Crystal record: Ti2Pt3S6Se4 (P3m1)

Ti2Pt3S6Se4 was derived from Nb2Pt3S6Se4 (P3m1; itself made from PtS2 by substitution) by replacing Nb by Ti.

We optimised the atoms and lattice with plane-wave r2SCAN+D3(BJ) in VASP, keeping the symmetry. For comparison we relaxed it with rev-vdW-DF2 (VASP).

Computing times, on virtual CPUs of a shared Intel Xeon server
Method | k-points | One run
r2SCAN+D3(BJ) (VASP) | 11×11×1 | not given
r2SCAN+D3(BJ) (GPAW) | 11×11×1 | 4.9 min on 8 CPUs
rev-vdW-DF2 (VASP) | 11×11×1 | not given
HSE06+D3(BJ) (VASP) | 6×6×1 | not given
One run is the wall time to compute the 15-atom cell from scratch, at fixed geometry with those k-points, plus any analysis of its bands, orbitals and charges, which differs between methods.

The formation energy's elemental references include the S8 molecule. The density of states is a broadened average over interpolated bands, and can be 20% or more from the value at the Fermi level itself.

The crystal is trigonal, P3m1 (No. 156), with a = 3.555 Å, c = 27.530 Å. Its sites are S 1b (1/3, 2/3, 0.0522), 1c (2/3, 1/3, 0.3614), 1c (2/3, 1/3, 0.5455), 1b (1/3, 2/3, 0.4502), 1b (1/3, 2/3, 0.6342), 1c (2/3, 1/3, 0.9544); Se 1c (2/3, 1/3, 0.1577), 1b (1/3, 2/3, 0.2590), 1c (2/3, 1/3, 0.7376), 1b (1/3, 2/3, 0.8477); Ti 1a (0, 0, 0.0033), 1a (0, 0, 0.7927); Pt 1a (0, 0, 0.2085), 1a (0, 0, 0.4059), 1a (0, 0, 0.5897).

Property | Method and value
Formation energy (eV/atom) | r2SCAN+D3(BJ) gives −0.853, rev-vdW-DF2 gives −0.772
Volume per atom (Å³) | r2SCAN+D3(BJ) gives 20.09, rev-vdW-DF2 gives 19.78
Density of states within 0.4 eV of E_F (states/eV per atom) | r2SCAN+D3(BJ) gives 0.23, rev-vdW-DF2 gives 0.29

It has no band gap in r2SCAN+D3(BJ). The tight-binding model GFN1-xTB has no result, as it failed a test of convergence.